Magnetic moments of MnNi3C3 (Pnma)

The starting structure is that of Ni4B3 (Pnma), with the Ni on one of its sites replaced by Mn, and B replaced by C.

VASP relaxed the atoms and the lattice in PBE, with PBE PAW potentials (C, Mn_pv, Ni_pv), a 520 eV cutoff, Gaussian smearing of 0.1 eV and 2×10×4 k-points along the computed cell's own vectors. The spins are collinear and spin–orbit coupling is left out, so no moment has an orbital part. An atom's moment is the part within a sphere round it, so the atoms' moments needn't add up to the cell's. In a test, such moments on V to Ni lay typically 0.2 to 0.4 μB from measured ordered moments. In a test, a search of spin orders like the one below ended with antiparallel spins for three in four known antiferromagnets, and with parallel ones for seven in eight ferromagnets.

Computing times, on virtual CPUs of a shared Intel Xeon server
Method | k-points | Work | Runs | Total CPU time
PBE (VASP) | 2×10×4 | 1 cell of 28 atoms, relaxed | 23 | 37 h
A total includes any relaxation, mostly from another method's geometry, and further runs for band edges, spin states, other properties or references, whose cells and meshes can differ.

A machine-learned potential finds that the relaxed structure, once disturbed, distorts and gains about 73 meV per atom or more. The atoms moved far, or the cell changed much in shape, as it relaxed. So its bonds may not be those of the starting structure. The PBE formation energy is against the pure elements, each relaxed by the same method, and has no fitted corrections. In a test on known compounds, such values lay typically 0.05 eV per atom from measured enthalpies, and over 0.18 in one case of ten.

The crystal is orthorhombic (Pnma). Its 28-atom cell in fractional coordinates:
a, b, c = 14.999, 2.542, 7.017 Å; α, β, γ = 90°, 90°, 90°
C 0.6941 0.75 0.2062
C 0.9734 0.25 0.9941
C 0.9782 0.75 0.4828
C 0.0266 0.75 0.0059
C 0.5266 0.75 0.4941
C 0.0218 0.25 0.5172
C 0.3059 0.25 0.7938
C 0.5218 0.25 0.9828
C 0.4782 0.75 0.0172
C 0.1941 0.75 0.2938
C 0.8059 0.25 0.7062
C 0.4734 0.25 0.5059
Mn 0.6396 0.25 0.3955
Mn 0.1396 0.25 0.1045
Mn 0.8604 0.75 0.8955
Mn 0.3604 0.75 0.6045
Ni 0.8475 0.75 0.5193
Ni 0.6525 0.25 0.0193
Ni 0.9318 0.75 0.224
Ni 0.211 0.75 0.7907
Ni 0.0682 0.25 0.776
Ni 0.5682 0.25 0.724
Ni 0.289 0.25 0.2907
Ni 0.711 0.75 0.7093
Ni 0.3475 0.75 0.9807
Ni 0.4318 0.75 0.2759
Ni 0.789 0.25 0.2093
Ni 0.1525 0.25 0.4807

Spin moments in μB, in the same order of atoms:
PBE: −0.07 0.03 −0.01 0.03 −0.03 −0.01 −0.07 0.01 0.01 0.07 0.07 −0.03 2.82 −2.82 −2.82 2.82 −0.03 0.03 −0.01 −0.07 −0.01 0.01 0.07 0.07 0.03 0.01 −0.07 −0.03

Net spin moment of the 28-atom cell: PBE gives 0.00 μB
Formation energy: PBE gives 0.442 eV/atom
Volume: PBE gives 9.55 Å³ per atom

In PBE the state given has antiparallel spins that cancel, and no gap or one of under 0.1 eV. Its spins started with sizes of 4 μB on Mn. The crystal was first relaxed from a start with parallel spins, and two other patterns of signs were then tried at that geometry. The lower lay 32 meV per atom of Mn below the first state, so it was relaxed in its turn and is the one given. The first had parallel spins, with a net moment of 11.21 μB for this cell. An order that wasn't tried may lie lower. The relaxation kept the symmetry of the atoms and their starting spins. Any distortions of under 0.02 Å were then averaged out.

As the formation energy is positive, the crystal is unstable against its elements in this method.